Computed properties of LiOsCl6 (R-3)

LiOsCl6 was modelled from LiOsF6 (R-3) by replacing F by Cl.

Structure relaxed by HSE06 in the program VASP. Also run on that structure: G0W0@HSE06 (VASP). Relaxed separately: r2SCAN (VASP).

Computing times, on virtual CPUs of a shared Intel Xeon server
Method | k-points | One run
HSE06 (VASP) | 3×3×3 | 4.6 min on 16 CPUs
r2SCAN (VASP) | 7×7×7 | 5.9 min on 16 CPUs
LC-ωPBE (VASP) | 3×3×3 | 4.2 min on 12 CPUs
G0W0@HSE06 (VASP) | 2×2×2 | 18 min on 16 CPUs
One run is the wall time to compute the 8-atom cell from scratch, at fixed geometry with those k-points, plus any analysis of its bands, orbitals and charges, which differs between methods. Semilocal runs correct the energies, forces and stresses of HSE06 (VASP) for a coarse k-mesh, and a single run's time leaves them out.

The G0W0@HSE06 gap is rough, as its basis and k-mesh aren't fully converged. Spin-orbit coupling is left out of the properties listed below, though the crystal holds Os. The HSE06 k-mesh is coarse, which can put its gap about 0.05 eV off. The spins were started parallel, and another order may lie lower.

The crystal is trigonal (R-3). Its primitive cell in POSCAR format:
LiOsCl6
1.0
3.1293 1.8067 5.6276
-3.1293 1.8067 5.6276
0 -3.6133 5.6276
Li Cl Os
1 6 1
Direct
0 0 0
0.1223 0.4187 0.724
0.8777 0.5813 0.276
0.4187 0.724 0.1223
0.5813 0.276 0.8777
0.724 0.1223 0.4187
0.276 0.8777 0.5813
0.5 0.5 0.5

Band gap (eV): HSE06 gives 1.76, G0W0@HSE06 gives 2.66, r2SCAN gives 0.67
Formation energy (eV/atom): HSE06 gives −0.790, r2SCAN gives −0.939
Spin moment per atom (μB): HSE06 gives 0.38, r2SCAN gives 0.37
Volume per atom (Å³): HSE06 gives 23.86, r2SCAN gives 22.69
Harmonic-mean electron mass (m_e): r2SCAN gives 1.085

LC-ωPBE typically makes a semiconductor's gap 4.5 eV too wide. The hybrid LC-ωPBE in the program VASP disagrees on the band gap, giving 7.17 eV. Local-orbital WC in the program SIESTA disagrees on the band gap, giving 0.00 eV. evGW@r2SCAN in the program VASP has no result, as it needs a gap in the underlying bands, and they have none.

At 0 K, the machine-learned potential SevenNet-0 finds no imaginary vibration in a supercell of 64 atoms.